Relaxed structures: SnSe2

Biaxial strain was applied to a sheet of SnSe2 in its plane. Positive strain is tensile. Only the atoms relaxed in the strained cells.

A sheet of SnSe2, -1.2% biaxial strain in its plane, relaxed in PBE (VASP):
3
Lattice="-1.9113 -3.3105 0 3.8227 0 0 0 0 16.1836" pbc="T T F"
Se 1.911 -1.104 6.481
Sn 0 0 8.092
Se 0 -2.207 9.703

A sheet of SnSe2, +1.2% biaxial strain in its plane, relaxed in PBE (VASP):
3
Lattice="-1.9578 -3.391 0 3.9155 0 0 0 0 16.1836" pbc="T T F"
Se 1.958 -1.13 6.51
Sn 0 0 8.092
Se 0 -2.261 9.673

A sheet of SnSe2, +2.4% biaxial strain in its plane, relaxed in PBE (VASP):
3
Lattice="-1.981 -3.4312 0 3.962 0 0 0 0 16.1836" pbc="T T F"
Se 1.981 -1.144 6.526
Sn 0 0 8.092
Se 0 -2.287 9.658
